Relaxed structures: InAl2As3

The amount of Se in InAl2As3 was varied, by putting it in place of one As atom (next to 3 Al and 1 In) in cells of 30 and 12 atoms. In each cell the atoms and the lattice relaxed.

Se substituting for As (next to 3 Al and 1 In) in InAl2As3 (Imm2), 6.67% Se, relaxed in PBE (doubtful: the k-mesh, or the interpolation on it, may be too coarse):
30
Lattice="6.2207 6.2646 2.9602 6.2199 -6.2548 2.941 8.2845 -0.0086 -5.8817" pbc="T T T"
As 8.319 -0.003 -4.595
In 6.216 -0.137 -3.006
In 10.375 -0.006 -2.917
In 14.494 0.005 -2.899
Al 14.502 4.14 -2.917
As 6.22 -2.239 -1.37
As 10.37 -2.214 -1.384
As 14.509 -2.214 -1.382
Se 6.218 2.214 -1.378
As 10.366 2.199 -1.39
As 14.506 2.202 -1.369
Al 4.138 -2.114 0
Al 8.3 -2.107 0.004
Al 12.439 -2.05 -0.019
Al 16.578 -2.109 0.013
Al 12.434 2.104 0.017
Al 16.587 2.119 0.012
Al 4.084 2.131 0.062
Al 8.351 2.124 0.057
As 4.161 0.002 1.297
As 8.266 0.001 1.303
As 12.431 0.005 1.329
As 16.556 0.007 1.302
As 8.296 -4.048 1.546
As 8.286 4.072 1.566
Al 6.217 -4.137 2.936
In 10.342 0.023 2.958
In 14.506 0.013 2.979
As 10.369 -2.17 4.505
As 10.37 2.211 4.504

Se substituting for As (next to 3 Al and 1 In) in InAl2As3 (Imm2), 16.7% Se, relaxed in PBE:
12
Lattice="2.0959 6.3586 2.9926 -2.0696 6.3141 -2.9171 -4.1461 0.0273 5.8962" pbc="T T T"
As -2.055 6.328 -1.649
Al -0.053 2.159 0.047
In -0.013 6.342 0.053
Al 0.021 10.548 0.066
As 0.02 4.114 1.576
As 0.026 8.574 1.578
Al -2.055 4.27 2.947
Al -1.979 8.489 3.048
In -2.063 12.594 3.003
As -2.098 6.35 4.265
Se -2.044 2.317 4.55
As -2.039 10.401 4.596
